Relaxed structures: Hf3NbS8

In Hf3NbS8, one S atom in 24 (site 3 of 4) was replaced by P, As or Br. All runs used one cell of 36 atoms, in which the atoms and the lattice relaxed.

Hf3NbS8 (P-3m1), relaxed in r2SCAN+D3(BJ):
{"group": "P-3m1", "cell": {"a": 3.569, "c": 23.485}, "sites": [["Hf", "1b", 0, 0, 0.5], ["Hf", "2c", 0, 0, 0.2481], ["Nb", "1a", 0, 0, 0], ["S", "2d", "1/3", "2/3", 0.1858], ["S", "2d", "1/3", "2/3", 0.4377], ["S", "2d", "1/3", "2/3", 0.6897], ["S", "2d", "1/3", "2/3", 0.9387]]}

Hf3NbS8 (P-3m1), relaxed in rVV10:
{"group": "P-3m1", "cell": {"a": 3.609, "c": 23.431}, "sites": [["Hf", "1b", 0, 0, 0.5], ["Hf", "2c", 0, 0, 0.2484], ["Nb", "1a", 0, 0, 0], ["S", "2d", "1/3", "2/3", 0.1851], ["S", "2d", "1/3", "2/3", 0.4368], ["S", "2d", "1/3", "2/3", 0.6884], ["S", "2d", "1/3", "2/3", 0.9377]]}

Hf3NbS8 (P-3m1), relaxed in HSE06+D3(BJ):
{"group": "P-3m1", "cell": {"a": 3.525, "c": 22.715}, "sites": [["Hf", "1b", 0, 0, 0.5], ["Hf", "2c", 0, 0, 0.2478], ["Nb", "1a", 0, 0, 0], ["S", "2d", "1/3", "2/3", 0.0635], ["S", "2d", "1/3", "2/3", 0.3127], ["S", "2d", "1/3", "2/3", 0.5649], ["S", "2d", "1/3", "2/3", 0.8172]]}

P substituting for S (site 3 of 4) in Hf3NbS8 (P-3m1), 1 in 24, relaxed in r2SCAN+D3(BJ):
{"group": "P31m", "cell": {"a": 6.178, "c": 23.344}, "sites": [["Hf", "3c", 0, 0.6666, 0.7508], ["Hf", "3c", 0, 0.6667, 0.2488], ["Hf", "3c", 0, 0.6704, 0.5007], ["Nb", "3c", 0, 0.6667, 0.9997], ["P", "1a", 0, 0, 0.5658], ["S", "1a", 0, 0, 0.0614], ["S", "1a", 0, 0, 0.3111], ["S", "1a", 0, 0, 0.8139], ["S", "2b", "1/3", "2/3", 0.0614], ["S", "2b", "1/3", "2/3", 0.3111], ["S", "2b", "1/3", "2/3", 0.5634], ["S", "2b", "1/3", "2/3", 0.8139], ["S", "3c", 0, 0.3327, 0.6885], ["S", "3c", 0, 0.3333, 0.1857], ["S", "3c", 0, 0.3333, 0.9381], ["S", "3c", 0, 0.3349, 0.4372]]}

P substituting for S (site 3 of 4) in Hf3NbS8 (P-3m1), 1 in 24, relaxed in rVV10:
{"group": "P31m", "cell": {"a": 6.247, "c": 23.335}, "sites": [["Hf", "3c", 0, 0.6666, 0.7507], ["Hf", "3c", 0, 0.6667, 0.2491], ["Hf", "3c", 0, 0.6709, 0.5005], ["Nb", "3c", 0, 0.6668, 0.9998], ["P", "1a", 0, 0, 0.5665], ["S", "1a", 0, 0, 0.0625], ["S", "1a", 0, 0, 0.3123], ["S", "1a", 0, 0, 0.8146], ["S", "2b", "1/3", "2/3", 0.0624], ["S", "2b", "1/3", "2/3", 0.3122], ["S", "2b", "1/3", "2/3", 0.5639], ["S", "2b", "1/3", "2/3", 0.8145], ["S", "3c", 0, 0.3325, 0.6874], ["S", "3c", 0, 0.3333, 0.1852], ["S", "3c", 0, 0.3333, 0.9372], ["S", "3c", 0, 0.3351, 0.4361]]}

P substituting for S (site 3 of 4) in Hf3NbS8 (P-3m1), 1 in 24, relaxed in HSE06+D3(BJ):
{"group": "P31m", "cell": {"a": 6.095, "c": 22.557}, "sites": [["Hf", "3c", 0, 0.6665, 0.751], ["Hf", "3c", 0, 0.6667, 0.2485], ["Hf", "3c", 0, 0.6707, 0.5009], ["Nb", "3c", 0, 0.6667, 0.9996], ["P", "1a", 0, 0, 0.5693], ["S", "1a", 0, 0, 0.0636], ["S", "1a", 0, 0, 0.3135], ["S", "1a", 0, 0, 0.817], ["S", "2b", "1/3", "2/3", 0.0636], ["S", "2b", "1/3", "2/3", 0.3135], ["S", "2b", "1/3", "2/3", 0.5664], ["S", "2b", "1/3", "2/3", 0.817], ["S", "3c", 0, 0.332, 0.6859], ["S", "3c", 0, 0.3333, 0.1825], ["S", "3c", 0, 0.3334, 0.9356], ["S", "3c", 0, 0.3357, 0.4345]]}

As substituting for S (site 3 of 4) in Hf3NbS8 (P-3m1), 1 in 24, relaxed in r2SCAN+D3(BJ):
{"group": "P31m", "cell": {"a": 6.178, "c": 23.465}, "sites": [["As", "1a", 0, 0, 0.5702], ["Hf", "3c", 0, 0.6666, 0.7522], ["Hf", "3c", 0, 0.6667, 0.2479], ["Hf", "3c", 0, 0.6675, 0.4989], ["Nb", "3c", 0, 0.6668, 0], ["S", "1a", 0, 0, 0.0613], ["S", "1a", 0, 0, 0.3099], ["S", "1a", 0, 0, 0.8149], ["S", "2b", "1/3", "2/3", 0.0613], ["S", "2b", "1/3", "2/3", 0.3099], ["S", "2b", "1/3", "2/3", 0.5619], ["S", "2b", "1/3", "2/3", 0.8149], ["S", "3c", 0, 0.3329, 0.6901], ["S", "3c", 0, "1/3", 0.1852], ["S", "3c", 0, 0.3334, 0.9386], ["S", "3c", 0, 0.3339, 0.4362]]}

As substituting for S (site 3 of 4) in Hf3NbS8 (P-3m1), 1 in 24, relaxed in rVV10:
{"group": "P31m", "cell": {"a": 6.247, "c": 23.461}, "sites": [["As", "1a", 0, 0, 0.5716], ["Hf", "3c", 0, 0.6666, 0.7523], ["Hf", "3c", 0, 0.6667, 0.248], ["Hf", "3c", 0, 0.6675, 0.4984], ["Nb", "3c", 0, 0.6668, 0.0001], ["S", "1a", 0, 0, 0.0624], ["S", "1a", 0, 0, 0.3109], ["S", "1a", 0, 0, 0.8158], ["S", "2b", "1/3", "2/3", 0.0624], ["S", "2b", "1/3", "2/3", 0.3109], ["S", "2b", "1/3", "2/3", 0.5624], ["S", "2b", "1/3", "2/3", 0.8157], ["S", "3c", 0, 0.3327, 0.6893], ["S", "3c", 0, 0.3333, 0.1846], ["S", "3c", 0, 0.3334, 0.9378], ["S", "3c", 0, 0.334, 0.435]]}

As substituting for S (site 3 of 4) in Hf3NbS8 (P-3m1), 1 in 24, relaxed in HSE06+D3(BJ):
{"group": "P31m", "cell": {"a": 6.093, "c": 22.712}, "sites": [["As", "1a", 0, 0, 0.5736], ["Hf", "3c", 0, 0.6666, 0.7527], ["Hf", "3c", 0, 0.6667, 0.2474], ["Hf", "3c", 0, 0.6681, 0.4988], ["Nb", "3c", 0, 0.6668, 0.9999], ["S", "1a", 0, 0, 0.0635], ["S", "1a", 0, 0, 0.3121], ["S", "1a", 0, 0, 0.8182], ["S", "2b", "1/3", "2/3", 0.0635], ["S", "2b", "1/3", "2/3", 0.312], ["S", "2b", "1/3", "2/3", 0.5649], ["S", "2b", "1/3", "2/3", 0.8182], ["S", "3c", 0, 0.3325, 0.688], ["S", "3c", 0, 0.3333, 0.1819], ["S", "3c", 0, 0.3334, 0.9364], ["S", "3c", 0, 0.335, 0.4334]]}

Br substituting for S (site 3 of 4) in Hf3NbS8 (P-3m1), 1 in 24, relaxed in r2SCAN+D3(BJ):
{"group": "P31m", "cell": {"a": 6.178, "c": 23.629}, "sites": [["Br", "1a", 0, 0, 0.569], ["Hf", "3c", 0, 0.648, 0.4957], ["Hf", "3c", 0, 0.6666, 0.247], ["Hf", "3c", 0, 0.6667, 0.7544], ["Nb", "3c", 0, 0.6666, 0.0007], ["S", "1a", 0, 0, 0.0617], ["S", "1a", 0, 0, 0.309], ["S", "1a", 0, 0, 0.8161], ["S", "2b", "1/3", "2/3", 0.0617], ["S", "2b", "1/3", "2/3", 0.3092], ["S", "2b", "1/3", "2/3", 0.5601], ["S", "2b", "1/3", "2/3", 0.8161], ["S", "3c", 0, 0.3245, 0.4352], ["S", "3c", 0, 0.3333, 0.9397], ["S", "3c", 0, 0.3333, 0.1852], ["S", "3c", 0, 0.334, 0.6921]]}

Br substituting for S (site 3 of 4) in Hf3NbS8 (P-3m1), 1 in 24, relaxed in rVV10:
{"group": "P31m", "cell": {"a": 6.248, "c": 23.599}, "sites": [["Br", "1a", 0, 0, 0.4297], ["Hf", "3c", 0, 0.3332, 0.246], ["Hf", "3c", 0, 0.3334, 0.7527], ["Hf", "3c", 0, 0.3531, 0.5042], ["Nb", "3c", 0, 0.3334, 0.9994], ["S", "1a", 0, 0, 0.1834], ["S", "1a", 0, 0, 0.6898], ["S", "1a", 0, 0, 0.9374], ["S", "2b", "1/3", "2/3", 0.1834], ["S", "2b", "1/3", "2/3", 0.4388], ["S", "2b", "1/3", "2/3", 0.6896], ["S", "2b", "1/3", "2/3", 0.9374], ["S", "3c", 0, 0.6658, 0.3092], ["S", "3c", 0, 0.6667, 0.8154], ["S", "3c", 0, 0.6667, 0.0613], ["S", "3c", 0, 0.6761, 0.5656]]}

Br substituting for S (site 3 of 4) in Hf3NbS8 (P-3m1), 1 in 24, relaxed in HSE06+D3(BJ):
{"group": "P31m", "cell": {"a": 6.097, "c": 22.866}, "sites": [["Br", "1a", 0, 0, 0.4288], ["Hf", "3c", 0, 0.3332, 0.2452], ["Hf", "3c", 0, 0.3334, 0.7533], ["Hf", "3c", 0, 0.3504, 0.5042], ["Nb", "3c", 0, 0.3334, 0.9993], ["S", "1a", 0, 0, 0.1809], ["S", "1a", 0, 0, 0.6886], ["S", "1a", 0, 0, 0.9361], ["S", "2b", "1/3", "2/3", 0.1809], ["S", "2b", "1/3", "2/3", 0.4371], ["S", "2b", "1/3", "2/3", 0.6885], ["S", "2b", "1/3", "2/3", 0.9361], ["S", "3c", 0, 0.6656, 0.3102], ["S", "3c", 0, 0.6667, 0.8178], ["S", "3c", 0, 0.6667, 0.0625], ["S", "3c", 0, 0.6753, 0.5675]]}
